Relaxed structures: Ta5Fe

Biaxial strain was applied to Ta5Fe in the (100) plane. Positive strain is tensile. The atoms and the rest of the lattice relaxed, so that the only stress is the imposed one.

Ta5Fe (P4/mmm), spin-polarized, relaxed in HSE06:
{"group": "P4/mmm", "cell": {"a": 3.232, "c": 9.844}, "sites": [["Fe", "1d", 0.5, 0.5, 0.5], ["Ta", "1a", 0, 0, 0], ["Ta", "2g", 0, 0, 0.3463], ["Ta", "2h", 0.5, 0.5, 0.1714]]}

Ta5Fe (P4/mmm), spin-polarized, relaxed in HSEsol:
{"group": "P4/mmm", "cell": {"a": 3.203, "c": 9.765}, "sites": [["Fe", "1d", 0.5, 0.5, 0.5], ["Ta", "1a", 0, 0, 0], ["Ta", "2g", 0, 0, 0.3473], ["Ta", "2h", 0.5, 0.5, 0.1713]]}

Ta5Fe (P4/mmm), -2.4% biaxial strain in the (100) plane, spin-polarized, relaxed in r2SCAN:
{"group": "Pmmm", "cell": {"a": 3.127, "b": 3.298, "c": 9.62}, "sites": [["Fe", "1h", 0.5, 0.5, 0.5], ["Ta", "1a", 0, 0, 0], ["Ta", "2q", 0, 0, 0.348], ["Ta", "2t", 0.5, 0.5, 0.1725]]}

Ta5Fe (P4/mmm), -2.4% biaxial strain in the (100) plane, spin-polarized, relaxed in PBEsol:
{"group": "Pmmm", "cell": {"a": 3.101, "b": 3.272, "c": 9.508}, "sites": [["Fe", "1h", 0.5, 0.5, 0.5], ["Ta", "1a", 0, 0, 0], ["Ta", "2q", 0, 0, 0.3485], ["Ta", "2t", 0.5, 0.5, 0.1731]]}

Ta5Fe (P4/mmm), -2.4% biaxial strain in the (100) plane, spin-polarized, relaxed in r2SCAN+rVV10:
{"group": "Pmmm", "cell": {"a": 3.118, "b": 3.288, "c": 9.585}, "sites": [["Fe", "1h", 0.5, 0.5, 0.5], ["Ta", "1a", 0, 0, 0], ["Ta", "2q", 0, 0, 0.3481], ["Ta", "2t", 0.5, 0.5, 0.1725]]}

Ta5Fe (P4/mmm), -2.4% biaxial strain in the (100) plane, spin-polarized, relaxed in HSE06:
{"group": "Pmmm", "cell": {"a": 3.155, "b": 3.313, "c": 9.608}, "sites": [["Fe", "1h", 0.5, 0.5, 0.5], ["Ta", "1a", 0, 0, 0], ["Ta", "2q", 0, 0, 0.3462], ["Ta", "2t", 0.5, 0.5, 0.1716]]}

Ta5Fe (P4/mmm), -2.4% biaxial strain in the (100) plane, spin-polarized, relaxed in HSEsol:
{"group": "Pmmm", "cell": {"a": 3.126, "b": 3.286, "c": 9.531}, "sites": [["Fe", "1h", 0.5, 0.5, 0.5], ["Ta", "1a", 0, 0, 0], ["Ta", "2q", 0, 0, 0.3469], ["Ta", "2t", 0.5, 0.5, 0.1716]]}

Ta5Fe (P4/mmm), -1.2% biaxial strain in the (100) plane, spin-polarized, relaxed in r2SCAN:
{"group": "Pmmm", "cell": {"a": 3.165, "b": 3.248, "c": 9.739}, "sites": [["Fe", "1h", 0.5, 0.5, 0.5], ["Ta", "1a", 0, 0, 0], ["Ta", "2q", 0, 0, 0.3483], ["Ta", "2t", 0.5, 0.5, 0.1724]]}

Ta5Fe (P4/mmm), -1.2% biaxial strain in the (100) plane, spin-polarized, relaxed in PBEsol:
{"group": "Pmmm", "cell": {"a": 3.139, "b": 3.224, "c": 9.624}, "sites": [["Fe", "1h", 0.5, 0.5, 0.5], ["Ta", "1a", 0, 0, 0], ["Ta", "2q", 0, 0, 0.3486], ["Ta", "2t", 0.5, 0.5, 0.1729]]}

Ta5Fe (P4/mmm), -1.2% biaxial strain in the (100) plane, spin-polarized, relaxed in r2SCAN+rVV10:
{"group": "Pmmm", "cell": {"a": 3.156, "b": 3.239, "c": 9.703}, "sites": [["Fe", "1h", 0.5, 0.5, 0.5], ["Ta", "1a", 0, 0, 0], ["Ta", "2q", 0, 0, 0.3484], ["Ta", "2t", 0.5, 0.5, 0.1724]]}

Ta5Fe (P4/mmm), -1.2% biaxial strain in the (100) plane, spin-polarized, relaxed in HSE06:
{"group": "Pmmm", "cell": {"a": 3.194, "b": 3.273, "c": 9.726}, "sites": [["Fe", "1h", 0.5, 0.5, 0.5], ["Ta", "1a", 0, 0, 0], ["Ta", "2q", 0, 0, 0.346], ["Ta", "2t", 0.5, 0.5, 0.1712]]}

Ta5Fe (P4/mmm), -1.2% biaxial strain in the (100) plane, spin-polarized, relaxed in HSEsol:
{"group": "Pmmm", "cell": {"a": 3.164, "b": 3.243, "c": 9.648}, "sites": [["Fe", "1h", 0.5, 0.5, 0.5], ["Ta", "1a", 0, 0, 0], ["Ta", "2q", 0, 0, 0.347], ["Ta", "2t", 0.5, 0.5, 0.1713]]}

Ta5Fe (P4/mmm), +1.2% biaxial strain in the (100) plane, spin-polarized, relaxed in r2SCAN:
{"group": "Pmmm", "cell": {"a": 3.163, "b": 3.242, "c": 9.975}, "sites": [["Fe", "1h", 0.5, 0.5, 0.5], ["Ta", "1a", 0, 0, 0], ["Ta", "2q", 0, 0, 0.3492], ["Ta", "2t", 0.5, 0.5, 0.1727]]}

Ta5Fe (P4/mmm), +1.2% biaxial strain in the (100) plane, spin-polarized, relaxed in PBEsol:
{"group": "Pmmm", "cell": {"a": 3.136, "b": 3.215, "c": 9.858}, "sites": [["Fe", "1h", 0.5, 0.5, 0.5], ["Ta", "1a", 0, 0, 0], ["Ta", "2q", 0, 0, 0.3495], ["Ta", "2t", 0.5, 0.5, 0.1732]]}

Ta5Fe (P4/mmm), +1.2% biaxial strain in the (100) plane, spin-polarized, relaxed in r2SCAN+rVV10:
{"group": "Pmmm", "cell": {"a": 3.154, "b": 3.233, "c": 9.938}, "sites": [["Fe", "1h", 0.5, 0.5, 0.5], ["Ta", "1a", 0, 0, 0], ["Ta", "2q", 0, 0, 0.3492], ["Ta", "2t", 0.5, 0.5, 0.1727]]}

Ta5Fe (P4/mmm), +1.2% biaxial strain in the (100) plane, spin-polarized, relaxed in HSEsol:
{"group": "Pmmm", "cell": {"a": 3.161, "b": 3.241, "c": 9.883}, "sites": [["Fe", "1h", 0.5, 0.5, 0.5], ["Ta", "1a", 0, 0, 0], ["Ta", "2q", 0, 0, 0.3471], ["Ta", "2t", 0.5, 0.5, 0.1715]]}

Ta5Fe (P4/mmm), +2.4% biaxial strain in the (100) plane, spin-polarized, relaxed in r2SCAN:
{"group": "Pmmm", "cell": {"a": 3.12, "b": 3.28, "c": 10.093}, "sites": [["Fe", "1h", 0.5, 0.5, 0.5], ["Ta", "1a", 0, 0, 0], ["Ta", "2q", 0, 0, 0.3497], ["Ta", "2t", 0.5, 0.5, 0.1732]]}

Ta5Fe (P4/mmm), +2.4% biaxial strain in the (100) plane, spin-polarized, relaxed in PBEsol:
{"group": "Pmmm", "cell": {"a": 3.092, "b": 3.253, "c": 9.975}, "sites": [["Fe", "1h", 0.5, 0.5, 0.5], ["Ta", "1a", 0, 0, 0], ["Ta", "2q", 0, 0, 0.3501], ["Ta", "2t", 0.5, 0.5, 0.1738]]}

Ta5Fe (P4/mmm), +2.4% biaxial strain in the (100) plane, spin-polarized, relaxed in r2SCAN+rVV10:
{"group": "Pmmm", "cell": {"a": 3.112, "b": 3.271, "c": 10.056}, "sites": [["Fe", "1h", 0.5, 0.5, 0.5], ["Ta", "1a", 0, 0, 0], ["Ta", "2q", 0, 0, 0.3498], ["Ta", "2t", 0.5, 0.5, 0.1732]]}

Ta5Fe (P4/mmm), +2.4% biaxial strain in the (100) plane, spin-polarized, relaxed in HSE06:
{"group": "Pmmm", "cell": {"a": 3.143, "b": 3.31, "c": 10.081}, "sites": [["Fe", "1h", 0.5, 0.5, 0.5], ["Ta", "1a", 0, 0, 0], ["Ta", "2q", 0, 0, 0.3456], ["Ta", "2t", 0.5, 0.5, 0.1714]]}

Ta5Fe (P4/mmm), +2.4% biaxial strain in the (100) plane, spin-polarized, relaxed in HSEsol:
{"group": "Pmmm", "cell": {"a": 3.118, "b": 3.28, "c": 10.0}, "sites": [["Fe", "1h", 0.5, 0.5, 0.5], ["Ta", "1a", 0, 0, 0], ["Ta", "2q", 0, 0, 0.3473], ["Ta", "2t", 0.5, 0.5, 0.1718]]}

Ta5Fe (P4/mmm), +2.4% biaxial strain in the (100) plane, other dimensions held, spin-polarized, relaxed in r2SCAN:
{"group": "Pmmm", "cell": {"a": 3.204, "b": 3.28, "c": 10.093}, "sites": [["Fe", "1h", 0.5, 0.5, 0.5], ["Ta", "1a", 0, 0, 0], ["Ta", "2q", 0, 0, 0.3487], ["Ta", "2t", 0.5, 0.5, 0.1727]]}

Ta5Fe (P4/mmm), +2.4% biaxial strain in the (100) plane, other dimensions held, spin-polarized, relaxed in PBEsol:
{"group": "Pmmm", "cell": {"a": 3.177, "b": 3.253, "c": 9.975}, "sites": [["Fe", "1h", 0.5, 0.5, 0.5], ["Ta", "1a", 0, 0, 0], ["Ta", "2q", 0, 0, 0.3494], ["Ta", "2t", 0.5, 0.5, 0.1733]]}

Ta5Fe (P4/mmm), +2.4% biaxial strain in the (100) plane, other dimensions held, spin-polarized, relaxed in r2SCAN+rVV10:
{"group": "Pmmm", "cell": {"a": 3.194, "b": 3.271, "c": 10.056}, "sites": [["Fe", "1h", 0.5, 0.5, 0.5], ["Ta", "1a", 0, 0, 0], ["Ta", "2q", 0, 0, 0.3488], ["Ta", "2t", 0.5, 0.5, 0.1727]]}

Ta5Fe (P4/mmm), +2.4% biaxial strain in the (100) plane, other dimensions held, spin-polarized, relaxed in HSE06:
{"group": "Pmmm", "cell": {"a": 3.232, "b": 3.31, "c": 10.081}, "sites": [["Fe", "1h", 0.5, 0.5, 0.5], ["Ta", "1a", 0, 0, 0], ["Ta", "2q", 0, 0, 0.3441], ["Ta", "2t", 0.5, 0.5, 0.1715]]}

Ta5Fe (P4/mmm), +2.4% biaxial strain in the (100) plane, other dimensions held, spin-polarized, relaxed in HSEsol:
{"group": "Pmmm", "cell": {"a": 3.203, "b": 3.28, "c": 10.0}, "sites": [["Fe", "1h", 0.5, 0.5, 0.5], ["Ta", "1a", 0, 0, 0], ["Ta", "2q", 0, 0, 0.345], ["Ta", "2t", 0.5, 0.5, 0.1714]]}
